Tetragonal VNbO4 from first principles

The starting structure is that of NbO2 (P4_2/mnm), with 1/2 of the Nb replaced by V in one ordered arrangement.

How was it computed?
VASP relaxed the cell in PBE, with PBE PAW potentials (O, V_sv, Nb_sv), a 520 eV cutoff, Gaussian smearing of 0.1 eV. A copy was also relaxed with the machine-learned potential MACE-MPA-0.

Computing times, on virtual CPUs of a shared server
Method | k-points | One run
PBE (VASP) | 7×7×5 | 4.6 min on 2 CPUs
MACE-MPA-0 | n/a | under 1 s on 1 CPU
One run is the wall time to compute the 12-atom cell from scratch, at fixed geometry with those k-points, plus any analysis of its bands, orbitals and charges, which differs between methods.

PBE often misses the gap of magnetic compounds like this one. Bulk VNbO4 was computed with parallel spins. At its relaxed geometry under PBE, one antiparallel start ends about 155 meV per magnetic atom higher, and no other order was tried.

Where are the atoms?
The crystal is tetragonal (P-421m). Its primitive cell in extended XYZ format, in Å:
12
Lattice="4.7229 0 0 0 4.7229 0 0 0 5.9786" pbc="T T T"
O 0.934 3.295 5.234
O 1.428 0.934 0.744
O 3.789 1.428 5.234
O 3.295 3.789 0.744
O 0.968 3.329 2.234
O 1.393 0.968 3.745
O 3.755 1.393 2.234
O 3.329 3.755 3.745
V 0 2.361 3.693
V 2.361 0 2.285
Nb 0 2.361 0.828
Nb 2.361 0 5.15

What does the calculation predict?
Formation energy (eV/atom): PBE gives −2.542
Spin moment per atom (μB): PBE gives 0.33
Volume per atom (Å³): PBE gives 11.11, MACE-MPA-0 gives 11.65
Bulk modulus (GPa): MACE-MPA-0 gives 186

It has no band gap in PBE, and the states at the Fermi level are mainly V d.

What has been measured?
A sample of this composition has been made, with a cell that fits P42/mnm (Ding et al., 2023).

What is known of its stability?
At 0 K, PBE finds no imaginary vibration at the zone centre.